Tetragonal BaGeF4 from first principles

The starting structure is that of BaSnF4 (P4/nmm), with Sn replaced by Ge.

Method
rev-vdW-DF2: plane-wave DFT (Quantum ESPRESSO), gave the structure
HSE06@PBE: hybrid DFT (GPAW), at the rev-vdW-DF2 geometry
r2SCAN+rVV10: meta-GGA DFT (VASP), at the rev-vdW-DF2 geometry

Computing times, on virtual CPUs of a shared server
Method | k-points | One run
rev-vdW-DF2 (Quantum ESPRESSO) | 6×6×2 | 2 min on 6 CPUs
r2SCAN+rVV10 (VASP) | 6×6×2 | not given
HSE06@PBE (GPAW) | 3×3×1 | not given
One run is the wall time to compute the 12-atom cell from scratch, at fixed geometry with those k-points, plus any analysis of its bands, orbitals and charges, which differs between methods.

A machine-learned potential finds that this structure, once disturbed, distorts and gains at least 19 meV per atom. The HSE06@PBE k-mesh misses a band edge, which was reached by a step of 0.81 eV along the rev-vdW-DF2 bands.

Structure
{"space_group": "P4/nmm (No. 129, origin choice 1)", "abc_angstrom": [4.299, 4.299, 10.397], "angles": [90, 90, 90], "sites": [["F", "4f", 0, 0, 0.1627], ["F", "2b", 0, 0, 0.5], ["F", "2c", 0, 0.5, 0.302], ["Ge", "2c", 0, 0.5, 0.1187], ["Ba", "2c", 0.5, 0, 0.3527]]}

Ge has 5 F at 1.91 to 2.20 Å.

Properties
Band gap (eV): rev-vdW-DF2 gives 4.00, HSE06@PBE gives 5.16, r2SCAN+rVV10 gives 4.34
Formation energy (eV/atom): rev-vdW-DF2 gives −3.105
Volume per atom (Å³): rev-vdW-DF2 gives 16.01
Harmonic-mean electron mass (m_e): rev-vdW-DF2 gives 0.694, r2SCAN+rVV10 gives 0.680
Harmonic-mean hole mass (m_e): rev-vdW-DF2 gives 2.14, r2SCAN+rVV10 gives 1.94

In rev-vdW-DF2 the gap is direct; the valence edge is mainly F p and Ge s; the conduction edge is mainly Ge p.